Computed properties of Sc4Se3Te3 (C2/m)

This crystal was modelled from Sb4Se3Te3 (C2/m; itself made from Sb2Te3 by substitution) by replacing Sb by Sc.

How was it computed?
Structure relaxed by rev-vdW-DF2 in the program VASP.

Computing times, on virtual CPUs of a shared server
Method | k-points | One run
rev-vdW-DF2 (VASP) | 7×4×7 | 2.7 min on 6 CPUs
One run is the wall time to compute the 10-atom cell from scratch, at fixed geometry with those k-points, plus any analysis of its bands, orbitals and charges, which differs between methods.

Spin-orbit coupling is left out of the properties listed below, though the crystal holds Te.

Where are the atoms?
The crystal is monoclinic, C2/m (No. 12), with a = 19.922 Å, b = 3.974 Å, c = 6.867 Å, β = 94.7°. Its sites are Se 4i (0.1567, 0, 0.367), 2a (0, 0, 0); Sc 4i (0.0942, 0, 0.689), 4i (0.5916, 0, 0.184); Te 4i (0.3238, 0, 0.125), 2d (0, 1/2, 1/2).

What does the calculation predict?
Property | rev-vdW-DF2
Band gap (eV) | 0.43
Formation energy (eV/atom) | −1.417
Volume per atom (Å³) | 27.09
Harmonic-mean hole mass (m_e) | 0.24

In rev-vdW-DF2 the gap is direct; the valence edge is mainly Te p; the conduction edge is mainly Sc d.